Relaxed structures: MoFeP

Films of MoFeP were cut with (001) or (100) faces. Each has the bulk's composition, and bare surfaces. Indices refer to the conventional cell of the ordered crystal (Pnma). The in-plane lattice was held at the bulk's, and all atoms relaxed.

The (001) surface of MoFeP (Pnma), 13.3 Å film, relaxed in PBEsol (VASP) (doubtful):
24
Lattice="5.8421 0 0 0 3.6379 0 0 0 25.3005" pbc="T T F"
P 1.271 0.909 6.732
Mo 3.097 2.728 6.705
Fe 4.946 0.909 7.281
Fe 0.898 2.728 8.087
P 4.578 2.728 8.507
Mo 2.69 0.909 8.763
Mo 5.73 0.909 9.802
P 1.578 2.728 10.196
Fe 3.742 2.728 10.563
Fe 2.101 0.909 11.411
P 4.274 0.909 11.769
Mo 0.147 2.728 12.158
Mo 3.068 2.728 13.142
P 1.353 0.909 13.531
Fe 5.022 0.909 13.889
Fe 0.821 2.728 14.737
P 4.499 2.728 15.104
Mo 2.809 0.909 15.498
Mo 5.611 0.909 16.538
P 1.657 2.728 16.794
Fe 3.819 2.728 17.214
Fe 2.025 0.909 18.02
P 4.192 0.909 18.568
Mo 0.176 2.728 18.596

The (100) surface of MoFeP (Pnma), 11.7 Å film, relaxed in PBEsol (VASP) (doubtful):
24
Lattice="3.6379 0 0 0 6.6598 0 0 0 24.4533" pbc="T T F"
P 2.728 4.05 6.538
Fe 0.909 2.962 7.124
Mo 0.909 5.452 7.72
Mo 2.728 1.211 8.067
Fe 2.728 3.789 8.718
P 0.909 2.526 9.222
P 2.728 5.863 9.426
Fe 0.909 0.416 9.954
Mo 0.909 4.487 10.608
Mo 2.728 2.168 10.917
Fe 2.728 6.235 11.585
P 0.909 0.799 12.122
P 2.728 4.129 12.332
Fe 0.909 2.905 12.869
Mo 0.909 5.498 13.537
Mo 2.728 1.157 13.846
Fe 2.728 3.746 14.5
P 0.909 2.533 15.028
P 2.728 5.856 15.231
Fe 0.909 0.459 15.735
Mo 0.909 4.541 16.386
Mo 2.728 2.122 16.734
Fe 2.728 6.292 17.329
P 0.909 0.72 17.915
